Relaxed structures: Cd3ZnS3Se

In Cd3ZnS3Se, one Cd atom in 12 (next to 2 S and 2 Se) was replaced by In, Au or Hg. All runs used one cell of 32 atoms, in which the atoms and the lattice relaxed.

Cd3ZnS3Se (Amm2), relaxed in r2SCAN:
{"group": "Amm2", "cell": {"a": 4.099, "b": 8.243, "c": 11.666}, "sites": [["Cd", "2a", 0, 0, 0.0089], ["Cd", "4e", 0.5, 0.2407, 0.247], ["S", "2b", 0.5, 0, 0.3873], ["S", "4d", 0, 0.2351, 0.6181], ["Se", "2b", 0.5, 0, 0.8738], ["Zn", "2a", 0, 0, 0.4995]]}

In substituting for Cd (next to 2 S and 2 Se) in Cd3ZnS3Se (Amm2), 1 in 12, relaxed in r2SCAN:
{"group": "Imm2", "cell": {"a": 8.296, "b": 16.4, "c": 11.692}, "sites": [["Cd", "2b", 0, 0.5, 0.9913], ["Cd", "4d", 0, 0.2509, 0.9885], ["Cd", "8e", 0.2384, 0.3752, 0.7544], ["Cd", "8e", 0.2387, 0.1258, 0.7513], ["In", "2a", 0, 0, 0.9868], ["S", "4c", 0.2321, 0.5, 0.3832], ["S", "4c", 0.2351, 0, 0.3825], ["S", "4d", 0, 0.125, 0.6115], ["S", "4d", 0, 0.3745, 0.614], ["S", "8e", 0.2342, 0.2503, 0.382], ["Se", "4d", 0, 0.1237, 0.1252], ["Se", "4d", 0, 0.3745, 0.127], ["Zn", "2a", 0, 0, 0.5002], ["Zn", "2b", 0, 0.5, 0.5058], ["Zn", "4d", 0, 0.2499, 0.5005]]}

In substituting for Cd (next to 2 S and 2 Se) in Cd3ZnS3Se (Amm2), 1 in 12, relaxed in PBEsol:
{"group": "Imm2", "cell": {"a": 8.219, "b": 16.275, "c": 11.603}, "sites": [["Cd", "2b", 0, 0.5, 0.9914], ["Cd", "4d", 0, 0.2513, 0.9883], ["Cd", "8e", 0.2373, 0.3753, 0.7545], ["Cd", "8e", 0.2378, 0.126, 0.7515], ["In", "2a", 0, 0, 0.9887], ["S", "4c", 0.233, 0.5, 0.3824], ["S", "4c", 0.2355, 0, 0.3821], ["S", "4d", 0, 0.125, 0.6113], ["S", "4d", 0, 0.3746, 0.6135], ["S", "8e", 0.2346, 0.2502, 0.3815], ["Se", "4d", 0, 0.1248, 0.1262], ["Se", "4d", 0, 0.3747, 0.1275], ["Zn", "2a", 0, 0, 0.5004], ["Zn", "2b", 0, 0.5, 0.5057], ["Zn", "4d", 0, 0.2498, 0.5006]]}

In substituting for Cd (next to 2 S and 2 Se) in Cd3ZnS3Se (Amm2), 1 in 12, relaxed in HSE06:
{"group": "Imm2", "cell": {"a": 8.315, "b": 16.475, "c": 11.719}, "sites": [["Cd", "2b", 0, 0.5, 0.9923], ["Cd", "4d", 0, 0.2506, 0.9893], ["Cd", "8e", 0.2391, 0.3752, 0.7545], ["Cd", "8e", 0.2395, 0.126, 0.7513], ["In", "2a", 0, 0, 0.9873], ["S", "4c", 0.2343, 0.5, 0.3824], ["S", "4c", 0.2366, 0, 0.3819], ["S", "4d", 0, 0.125, 0.6125], ["S", "4d", 0, 0.3745, 0.6151], ["S", "8e", 0.2358, 0.2502, 0.3813], ["Se", "4d", 0, 0.1234, 0.125], ["Se", "4d", 0, 0.3744, 0.1267], ["Zn", "2a", 0, 0, 0.5001], ["Zn", "2b", 0, 0.5, 0.5054], ["Zn", "4d", 0, 0.2499, 0.5003]]}

Au substituting for Cd (next to 2 S and 2 Se) in Cd3ZnS3Se (Amm2), 1 in 12, spin-polarized, relaxed in r2SCAN:
{"group": "Imm2", "cell": {"a": 8.273, "b": 16.374, "c": 11.508}, "sites": [["Au", "2a", 0, 0, 0.939], ["Cd", "2b", 0, 0.5, 0.9887], ["Cd", "4d", 0, 0.2503, 0.9947], ["Cd", "8e", 0.24, 0.1257, 0.758], ["Cd", "8e", 0.2479, 0.1243, 0.2493], ["S", "4c", 0.2249, 0.5, 0.3881], ["S", "4c", 0.2327, 0, 0.3827], ["S", "4d", 0, 0.1247, 0.617], ["S", "4d", 0, 0.3733, 0.6186], ["S", "8e", 0.2337, 0.2476, 0.3837], ["Se", "4d", 0, 0.1154, 0.1102], ["Se", "4d", 0, 0.3762, 0.1299], ["Zn", "2a", 0, 0, 0.5035], ["Zn", "2b", 0, 0.5, 0.5165], ["Zn", "4d", 0, 0.2495, 0.5028]]}

Au substituting for Cd (next to 2 S and 2 Se) in Cd3ZnS3Se (Amm2), 1 in 12, spin-polarized, relaxed in PBEsol:
{"group": "Imm2", "cell": {"a": 8.189, "b": 16.176, "c": 11.468}, "sites": [["Au", "2a", 0, 0, 0.9396], ["Cd", "2b", 0, 0.5, 0.9901], ["Cd", "4d", 0, 0.2482, 0.9949], ["Cd", "8e", 0.239, 0.1256, 0.7573], ["Cd", "8e", 0.2489, 0.1245, 0.2501], ["S", "4c", 0.2243, 0.5, 0.386], ["S", "4c", 0.2337, 0, 0.3831], ["S", "4d", 0, 0.1249, 0.6163], ["S", "4d", 0, 0.3735, 0.6188], ["S", "8e", 0.2345, 0.2481, 0.3837], ["Se", "4d", 0, 0.113, 0.1119], ["Se", "4d", 0, 0.375, 0.1295], ["Zn", "2a", 0, 0, 0.5034], ["Zn", "2b", 0, 0.5, 0.5152], ["Zn", "4d", 0, 0.2499, 0.5029]]}

Au substituting for Cd (next to 2 S and 2 Se) in Cd3ZnS3Se (Amm2), 1 in 12, spin-polarized, relaxed in HSE06:
{"group": "Imm2", "cell": {"a": 8.305, "b": 16.491, "c": 11.491}, "sites": [["Au", "2a", 0, 0, 0.9479], ["Cd", "2b", 0, 0.5, 0.9884], ["Cd", "4d", 0, 0.2523, 0.9941], ["Cd", "8e", 0.2412, 0.1259, 0.7585], ["Cd", "8e", 0.2483, 0.1241, 0.2486], ["S", "4c", 0.2286, 0.5, 0.389], ["S", "4c", 0.2337, 0, 0.3813], ["S", "4d", 0, 0.1244, 0.6186], ["S", "4d", 0, 0.3734, 0.6184], ["S", "8e", 0.2346, 0.2472, 0.3825], ["Se", "4d", 0, 0.1182, 0.1096], ["Se", "4d", 0, 0.3772, 0.1299], ["Zn", "2a", 0, 0, 0.5034], ["Zn", "2b", 0, 0.5, 0.5151], ["Zn", "4d", 0, 0.2489, 0.5025]]}

Hg substituting for Cd (next to 2 S and 2 Se) in Cd3ZnS3Se (Amm2), 1 in 12, relaxed in r2SCAN:
{"group": "Imm2", "cell": {"a": 8.251, "b": 16.398, "c": 11.669}, "sites": [["Cd", "2b", 0, 0.5, 0.9913], ["Cd", "4d", 0, 0.2498, 0.9908], ["Cd", "8e", 0.2407, 0.3751, 0.7533], ["Cd", "8e", 0.2408, 0.1254, 0.7527], ["Hg", "2a", 0, 0, 0.9881], ["S", "4c", 0.2321, 0.5, 0.3806], ["S", "4c", 0.2351, 0, 0.3822], ["S", "4d", 0, 0.1251, 0.6128], ["S", "4d", 0, 0.375, 0.6132], ["S", "8e", 0.235, 0.2501, 0.3821], ["Se", "4d", 0, 0.1255, 0.1269], ["Se", "4d", 0, 0.3748, 0.1259], ["Zn", "2a", 0, 0, 0.5007], ["Zn", "2b", 0, 0.5, 0.5017], ["Zn", "4d", 0, 0.2501, 0.5006]]}

Hg substituting for Cd (next to 2 S and 2 Se) in Cd3ZnS3Se (Amm2), 1 in 12, relaxed in PBEsol:
{"group": "Imm2", "cell": {"a": 8.18, "b": 16.271, "c": 11.572}, "sites": [["Cd", "2b", 0, 0.5, 0.991], ["Cd", "4d", 0, 0.2499, 0.9906], ["Cd", "8e", 0.2401, 0.375, 0.7535], ["Cd", "8e", 0.2403, 0.1253, 0.7527], ["Hg", "2a", 0, 0, 0.9888], ["S", "4c", 0.2328, 0.5, 0.3803], ["S", "4c", 0.2354, 0, 0.3818], ["S", "4d", 0, 0.1251, 0.6128], ["S", "4d", 0, 0.375, 0.6132], ["S", "8e", 0.2353, 0.2501, 0.3818], ["Se", "4d", 0, 0.1257, 0.1272], ["Se", "4d", 0, 0.3749, 0.126], ["Zn", "2a", 0, 0, 0.5008], ["Zn", "2b", 0, 0.5, 0.5016], ["Zn", "4d", 0, 0.2501, 0.5009]]}

Hg substituting for Cd (next to 2 S and 2 Se) in Cd3ZnS3Se (Amm2), 1 in 12, relaxed in HSE06:
{"group": "Imm2", "cell": {"a": 8.264, "b": 16.466, "c": 11.699}, "sites": [["Cd", "2b", 0, 0.5, 0.0081], ["Cd", "4d", 0, 0.2501, 0.0086], ["Cd", "8e", 0.2412, 0.3751, 0.2468], ["Cd", "8e", 0.2413, 0.1252, 0.2472], ["Hg", "2a", 0, 0, 0.0095], ["S", "4c", 0.2347, 0.5, 0.6197], ["S", "4c", 0.2366, 0, 0.6187], ["S", "4d", 0, 0.125, 0.3863], ["S", "4d", 0, 0.375, 0.386], ["S", "8e", 0.2365, 0.25, 0.6188], ["Se", "4d", 0, 0.1257, 0.8734], ["Se", "4d", 0, 0.3749, 0.8741], ["Zn", "2a", 0, 0, 0.4996], ["Zn", "2b", 0, 0.5, 0.4989], ["Zn", "4d", 0, 0.2501, 0.4996]]}
